Crystal record: TaPt2S3Se3 (P3m1)

The starting structure is that of PtSSe (P3m1), with 1/3 of the Pt replaced by Ta in one ordered arrangement.

We optimised the atoms and lattice with plane-wave r2SCAN+D3(BJ) in VASP, keeping the symmetry.

Computing times, on virtual CPUs of a shared Intel Xeon server
Method | k-points | One run
r2SCAN+D3(BJ) (VASP) | 11×11×2 | not given
r2SCAN+D3(BJ) (GPAW) | 11×11×2 | 2.3 min on 8 CPUs
r2SCAN+rVV10 (VASP) | 11×11×2 | not given
HSE06+D3(BJ) (VASP) | 10×10×2 | not given
One run is the wall time to compute the 9-atom cell from scratch, at fixed geometry with those k-points, plus any analysis of its bands, orbitals and charges, which differs between methods. HSE06+D3(BJ) (VASP) takes its exact exchange from every second k-point along each axis.

The formation energy's elemental references include the S8 molecule. The density of states is a broadened average over interpolated bands, and can be 20% or more from the value at the Fermi level itself.

The crystal is trigonal (P3m1). Its primitive cell in extended XYZ format, in Å:
9
Lattice="3.5647 0 0 -1.7823 3.0871 0 0 0 16.8163" pbc="T T T"
S 1.782 1.029 1.392
S 1.782 1.029 6.787
S 1.782 1.029 12.682
Se 0 0 4.18
Se 0 0 9.654
Se 0 0 15.6
Ta 0 2.058 11.265
Pt 0 2.058 0.159
Pt 0 2.058 5.548

Formation energy (eV/atom): r2SCAN+D3(BJ) gives −0.648
Volume per atom (Å³): r2SCAN+D3(BJ) gives 20.56
Density of states at E_F (states/eV per atom): r2SCAN+D3(BJ) gives 0.24

It has no band gap in r2SCAN+D3(BJ), and the states at the Fermi level are mainly Ta d. It has none in HSE06+D3(BJ) either.